Relaxed structures: Li2PtGa

In Li2PtGa, every Li atom was replaced by Mg, Zn or Ag. Each began in the structure of Li2PtGa, and the atoms and the lattice relaxed within its symmetry.

Li2PtGa (F-43m), relaxed in PBE (GPAW):
{"group": "F-43m", "cell": {"a": 6.089}, "sites": [["Ga", "4c", 0.25, 0.25, 0.25], ["Li", "4b", 0, 0, 0.5], ["Li", "4d", 0.25, 0.25, 0.75], ["Pt", "4a", 0, 0, 0]]}

Mg2PtGa (F-43m), unstable to distortion according to a learned potential, relaxed in r2SCAN (VASP):
{"group": "F-43m", "cell": {"a": 6.348}, "sites": [["Ga", "4c", 0.25, 0.25, 0.25], ["Mg", "4b", 0, 0, 0.5], ["Mg", "4d", 0.25, 0.25, 0.75], ["Pt", "4a", 0, 0, 0]]}

Mg2PtGa (F-43m), unstable to distortion according to a learned potential, relaxed in LDA (SIESTA):
{"group": "F-43m", "cell": {"a": 6.305}, "sites": [["Ga", "4c", 0.25, 0.25, 0.25], ["Mg", "4b", 0, 0, 0.5], ["Mg", "4d", 0.25, 0.25, 0.75], ["Pt", "4a", 0, 0, 0]]}

Zn2PtGa (F-43m), unstable to distortion according to a learned potential, relaxed in r2SCAN (VASP):
{"group": "F-43m", "cell": {"a": 6.143}, "sites": [["Ga", "4c", 0.25, 0.25, 0.25], ["Pt", "4a", 0, 0, 0], ["Zn", "4b", 0, 0, 0.5], ["Zn", "4d", 0.25, 0.25, 0.75]]}

Zn2PtGa (F-43m), unstable to distortion according to a learned potential, relaxed in LDA (SIESTA):
{"group": "F-43m", "cell": {"a": 6.063}, "sites": [["Ga", "4c", 0.25, 0.25, 0.25], ["Pt", "4a", 0, 0, 0], ["Zn", "4b", 0, 0, 0.5], ["Zn", "4d", 0.25, 0.25, 0.75]]}

Ag2PtGa (F-43m), unstable to distortion according to a learned potential, relaxed in r2SCAN (VASP):
{"group": "F-43m", "cell": {"a": 6.356}, "sites": [["Ag", "4b", 0, 0, 0.5], ["Ag", "4d", 0.25, 0.25, 0.75], ["Ga", "4c", 0.25, 0.25, 0.25], ["Pt", "4a", 0, 0, 0]]}

Ag2PtGa (F-43m), unstable to distortion according to a learned potential, relaxed in LDA (SIESTA):
{"group": "F-43m", "cell": {"a": 6.265}, "sites": [["Ag", "4b", 0, 0, 0.5], ["Ag", "4d", 0.25, 0.25, 0.75], ["Ga", "4c", 0.25, 0.25, 0.25], ["Pt", "4a", 0, 0, 0]]}

Mg2PtGa (F-43m), held on the lattice of Li2PtGa, relaxed in PBE (GPAW):
{"group": "F-43m", "cell": {"a": 6.089}, "sites": [["Ga", "4c", 0.25, 0.25, 0.25], ["Mg", "4b", 0, 0, 0.5], ["Mg", "4d", 0.25, 0.25, 0.75], ["Pt", "4a", 0, 0, 0]]}

Mg2PtGa (F-43m), held on the lattice of Li2PtGa, relaxed in r2SCAN (VASP):
{"group": "F-43m", "cell": {"a": 6.013}, "sites": [["Ga", "4c", 0.25, 0.25, 0.25], ["Mg", "4b", 0, 0, 0.5], ["Mg", "4d", 0.25, 0.25, 0.75], ["Pt", "4a", 0, 0, 0]]}

Mg2PtGa (F-43m), held on the lattice of Li2PtGa, relaxed in LDA (SIESTA):
{"group": "F-43m", "cell": {"a": 5.94}, "sites": [["Ga", "4c", 0.25, 0.25, 0.25], ["Mg", "4b", 0, 0, 0.5], ["Mg", "4d", 0.25, 0.25, 0.75], ["Pt", "4a", 0, 0, 0]]}
